Relaxed structures: MgPd2Zn

In MgPd2Zn, every Pd atom was replaced by Cu, Ag or Au. Each began in the structure of MgPd2Zn, and the atoms and the lattice relaxed within its symmetry.

MgPd2Zn (Cmmm), relaxed in PBEsol (our DFT code):
{"group": "Cmmm", "cell": {"a": 5.853, "b": 6.665, "c": 2.963}, "sites": [["Mg", "2a", 0, 0, 0], ["Pd", "4f", 0.25, 0.25, 0.5], ["Zn", "2b", 0, 0.5, 0]]}

MgPd2Zn (Cmmm), relaxed in r2SCAN+SOC (our DFT code):
{"group": "Cmmm", "cell": {"a": 5.893, "b": 6.664, "c": 2.986}, "sites": [["Mg", "2a", 0, 0, 0], ["Pd", "4f", 0.25, 0.25, 0.5], ["Zn", "2b", 0, 0.5, 0]]}

MgPd2Zn (Cmmm), relaxed in TM (VASP):
{"group": "Cmmm", "cell": {"a": 5.872, "b": 6.647, "c": 2.972}, "sites": [["Mg", "2a", 0, 0, 0], ["Pd", "4f", 0.25, 0.25, 0.5], ["Zn", "2b", 0, 0.5, 0]]}

MgCu2Zn (P4/mmm), relaxed in PBEsol (our DFT code):
{"group": "P4/mmm", "cell": {"a": 3.988, "c": 3.384}, "sites": [["Cu", "2e", 0, 0.5, 0.5], ["Mg", "1a", 0, 0, 0], ["Zn", "1c", 0.5, 0.5, 0]]}

MgCu2Zn (started in P4/mmm), relaxed in r2SCAN+SOC (our DFT code):
{"group": "Cmmm", "cell": {"a": 5.676, "b": 5.678, "c": 3.378}, "sites": [["Cu", "4f", 0.25, 0.25, 0.5], ["Mg", "2a", 0, 0, 0], ["Zn", "2b", 0, 0.5, 0]]}

MgCu2Zn (started in P4/mmm), relaxed in TM (VASP):
{"group": "Cmmm", "cell": {"a": 5.638, "b": 5.639, "c": 3.355}, "sites": [["Cu", "4f", 0.25, 0.25, 0.5], ["Mg", "2a", 0, 0, 0], ["Zn", "2b", 0, 0.5, 0]]}

MgAg2Zn (P4/mmm), relaxed in r2SCAN (our DFT code):
{"group": "P4/mmm", "cell": {"a": 4.391, "c": 3.448}, "sites": [["Ag", "2e", 0, 0.5, 0.5], ["Mg", "1a", 0, 0, 0], ["Zn", "1c", 0.5, 0.5, 0]]}

MgAg2Zn (P4/mmm), relaxed in PBEsol (our DFT code):
{"group": "P4/mmm", "cell": {"a": 4.347, "c": 3.446}, "sites": [["Ag", "2e", 0, 0.5, 0.5], ["Mg", "1a", 0, 0, 0], ["Zn", "1c", 0.5, 0.5, 0]]}

MgAg2Zn (P4/mmm), relaxed in r2SCAN+SOC (our DFT code):
{"group": "P4/mmm", "cell": {"a": 4.374, "c": 3.474}, "sites": [["Ag", "2e", 0, 0.5, 0.5], ["Mg", "1a", 0, 0, 0], ["Zn", "1c", 0.5, 0.5, 0]]}

MgAg2Zn (P4/mmm), relaxed in TM (VASP):
{"group": "P4/mmm", "cell": {"a": 4.356, "c": 3.423}, "sites": [["Ag", "2e", 0, 0.5, 0.5], ["Mg", "1a", 0, 0, 0], ["Zn", "1c", 0.5, 0.5, 0]]}

MgAu2Zn (P4/mmm), relaxed in r2SCAN (our DFT code):
{"group": "P4/mmm", "cell": {"a": 4.375, "c": 3.443}, "sites": [["Au", "2e", 0, 0.5, 0.5], ["Mg", "1a", 0, 0, 0], ["Zn", "1c", 0.5, 0.5, 0]]}

MgAu2Zn (P4/mmm), relaxed in PBEsol (our DFT code):
{"group": "P4/mmm", "cell": {"a": 4.344, "c": 3.432}, "sites": [["Au", "2e", 0, 0.5, 0.5], ["Mg", "1a", 0, 0, 0], ["Zn", "1c", 0.5, 0.5, 0]]}

MgAu2Zn (P4/mmm), relaxed in r2SCAN+SOC (our DFT code):
{"group": "P4/mmm", "cell": {"a": 4.347, "c": 3.459}, "sites": [["Au", "2e", 0, 0.5, 0.5], ["Mg", "1a", 0, 0, 0], ["Zn", "1c", 0.5, 0.5, 0]]}

MgAu2Zn (P4/mmm), relaxed in TM (VASP):
{"group": "P4/mmm", "cell": {"a": 4.34, "c": 3.421}, "sites": [["Au", "2e", 0, 0.5, 0.5], ["Mg", "1a", 0, 0, 0], ["Zn", "1c", 0.5, 0.5, 0]]}

MgCu2Zn (Cmmm), held on the lattice of MgPd2Zn, relaxed in r2SCAN (our DFT code):
{"group": "Cmmm", "cell": {"a": 5.894, "b": 6.655, "c": 2.989}, "sites": [["Cu", "4f", 0.25, 0.25, 0.5], ["Mg", "2a", 0, 0, 0], ["Zn", "2b", 0, 0.5, 0]]}

MgCu2Zn (Cmmm), held on the lattice of MgPd2Zn, relaxed in PBEsol (our DFT code):
{"group": "Cmmm", "cell": {"a": 5.854, "b": 6.664, "c": 2.963}, "sites": [["Cu", "4f", 0.25, 0.25, 0.5], ["Mg", "2a", 0, 0, 0], ["Zn", "2b", 0, 0.5, 0]]}

MgCu2Zn (Cmmm), held on the lattice of MgPd2Zn, relaxed in r2SCAN+SOC (our DFT code):
{"group": "Cmmm", "cell": {"a": 5.893, "b": 6.664, "c": 2.985}, "sites": [["Cu", "4f", 0.25, 0.25, 0.5], ["Mg", "2a", 0, 0, 0], ["Zn", "2b", 0, 0.5, 0]]}

MgCu2Zn (Cmmm), held on the lattice of MgPd2Zn, relaxed in TM (VASP):
{"group": "Cmmm", "cell": {"a": 5.872, "b": 6.646, "c": 2.972}, "sites": [["Cu", "4f", 0.25, 0.25, 0.5], ["Mg", "2a", 0, 0, 0], ["Zn", "2b", 0, 0.5, 0]]}
